Relaxed structures: InGaSb2

In InGaSb2, one Sb atom in 18 (next to 3 Ga and 1 In) was replaced by Si or S. All runs used one cell of 36 atoms, in which the atoms and the lattice relaxed.

Si substituting for Sb (next to 3 Ga and 1 In) in InGaSb2 (P3m1), 1 in 18, relaxed in r2SCAN (VASP):
{"group": "R3m", "cell": {"a": 13.318, "c": 22.103}, "sites": [["Ga", "9b", 0.1022, 0.2043, 0.7849], ["Ga", "9b", 0.1102, 0.5551, 0.1164], ["Ga", "9b", 0.1109, 0.5555, 0.7816], ["In", "3a", 0, 0, 0.2811], ["In", "3a", 0, 0, 0.6136], ["In", "3a", 0, 0, 0.9367], ["In", "18c", 0.0008, 0.3334, 0.6141], ["Sb", "3a", 0, 0, 0.1532], ["Sb", "3a", 0, 0, 0.4861], ["Sb", "9b", 0.1088, 0.2176, 0.9944], ["Sb", "9b", 0.1107, 0.5554, 0.9958], ["Sb", "9b", 0.1107, 0.2215, 0.6638], ["Sb", "18c", 0.0013, 0.3312, 0.8193], ["Si", "3a", 0, 0, 0.8188]]}

Si substituting for Sb (next to 3 Ga and 1 In) in InGaSb2 (P3m1), 1 in 18, relaxed in PBEsol (VASP):
{"group": "R3m", "cell": {"a": 13.271, "c": 21.981}, "sites": [["Ga", "9b", 0.1022, 0.2044, 0.7852], ["Ga", "9b", 0.1098, 0.5549, 0.1167], ["Ga", "9b", 0.111, 0.2221, 0.1153], ["In", "3a", 0, 0, 0.2812], ["In", "3a", 0, 0, 0.6132], ["In", "3a", 0, 0, 0.9366], ["In", "18c", 0, 0.3341, 0.2804], ["Sb", "3a", 0, 0, 0.1532], ["Sb", "3a", 0, 0, 0.4857], ["Sb", "9b", 0.1087, 0.2173, 0.9945], ["Sb", "9b", 0.1106, 0.5553, 0.9959], ["Sb", "9b", 0.1108, 0.2216, 0.6641], ["Sb", "18c", 0.0015, 0.3312, 0.819], ["Si", "3a", 0, 0, 0.8187]]}

S substituting for Sb (next to 3 Ga and 1 In) in InGaSb2 (P3m1), 1 in 18, relaxed in r2SCAN (VASP):
{"group": "R3m", "cell": {"a": 13.42, "c": 22.012}, "sites": [["Ga", "9b", 0.1068, 0.2136, 0.7862], ["Ga", "9b", 0.1103, 0.2207, 0.1131], ["Ga", "9b", 0.111, 0.222, 0.4493], ["In", "3a", 0, 0, 0.2799], ["In", "3a", 0, 0, 0.614], ["In", "3a", 0, 0, 0.9419], ["In", "18c", 0.0032, 0.3356, 0.2816], ["S", "3a", 0, 0, 0.8201], ["Sb", "3a", 0, 0, 0.1515], ["Sb", "3a", 0, 0, 0.4859], ["Sb", "9b", 0.1098, 0.2195, 0.6646], ["Sb", "9b", 0.1105, 0.221, 0.3286], ["Sb", "9b", 0.1108, 0.2216, 0.9913], ["Sb", "18c", 0.0013, 0.3339, 0.4862]]}

S substituting for Sb (next to 3 Ga and 1 In) in InGaSb2 (P3m1), 1 in 18, relaxed in PBEsol (VASP):
{"group": "R3m", "cell": {"a": 13.351, "c": 21.888}, "sites": [["Ga", "9b", 0.1068, 0.2136, 0.7861], ["Ga", "9b", 0.1103, 0.2207, 0.1133], ["Ga", "9b", 0.1111, 0.5555, 0.1163], ["In", "3a", 0, 0, 0.2798], ["In", "3a", 0, 0, 0.6135], ["In", "3a", 0, 0, 0.9417], ["In", "18c", 0.0033, 0.3353, 0.2817], ["S", "3a", 0, 0, 0.8196], ["Sb", "3a", 0, 0, 0.1515], ["Sb", "3a", 0, 0, 0.4855], ["Sb", "9b", 0.1098, 0.2195, 0.6646], ["Sb", "9b", 0.1103, 0.2207, 0.3286], ["Sb", "9b", 0.1109, 0.2218, 0.9914], ["Sb", "18c", 0.0013, 0.3342, 0.4862]]}
